Relaxed structures: NaYCo4O8

In NaYCo4O8, one Co atom in 8 was replaced by Mn or Pt. All runs used one cell of 28 atoms, in which the atoms and the lattice relaxed.

Mn substituting for Co in NaYCo4O8 (F-43m), 1 in 8, spin-polarized, relaxed in PBEsol (VASP):
28
Lattice="4.1691 0.0294 4.1691 4.1887 0 -4.1887 0.0294 8.3481 0.0294" pbc="T T T"
Co 3.183 5.209 -3.13
O 3 7.134 -2.929
O 5.395 2.977 -1.221
O 3.01 5.394 -1.179
O 1.26 7.134 -1.188
Co 5.196 1.028 -1.037
Co 1.059 5.209 -1.006
Co 3.191 7.331 -0.998
O 3.314 0.864 -0.874
O 5.07 7.501 -0.837
Y 4.224 4.197 0.036
O 5.031 0.883 0.843
O 7.489 3.337 0.855
O 0.891 5.05 0.891
O 3.352 7.501 0.882
Co 3.151 1.028 1.008
Mn 1.016 3.166 1.016
Co 5.233 7.352 1.045
O 1.196 1.21 1.196
O 2.968 2.977 1.206
O 5.43 5.425 1.242
Na 6.258 2.106 2.069
Na 2.106 6.297 2.106
O 2.943 1.211 2.943
Co 3.148 3.173 3.148
O 5.044 3.337 3.3
O 3.337 5.078 3.337
Y 4.184 8.353 4.184

Pt substituting for Co in NaYCo4O8 (F-43m), 1 in 8, spin-polarized, relaxed in PBEsol (VASP):
28
Lattice="4.2395 -0.0835 4.2395 4.1663 0 -4.1663 -0.0829 8.4478 -0.0829" pbc="T T T"
Na 2.107 2.066 -2.06
O 2.881 5.449 -1.285
O 5.406 2.896 -1.097
Co 3.096 7.386 -1.07
Co 5.251 0.94 -0.937
O 4.989 7.516 -0.883
O 3.365 0.818 -0.802
Y 4.125 4.236 -0.041
O 0.761 5.192 0.761
O 3.283 7.516 0.822
O 5.1 0.78 0.933
O 7.406 3.337 0.872
Pt 1.016 3.164 1.016
Co 7.274 5.231 1.007
Co 5.167 7.349 1.001
Co 3.229 0.94 1.084
O 3.069 2.896 1.24
O 5.349 5.411 1.183
O 7.111 7.149 1.213
O 1.28 1.097 1.28
Na 2.054 6.306 2.054
O 5.38 7.149 2.944
O 3.035 1.168 3.035
Co 5.174 5.231 3.107
Co 3.163 3.129 3.163
O 5.038 3.337 3.24
O 3.273 5.036 3.273
Y 4.151 8.348 4.151
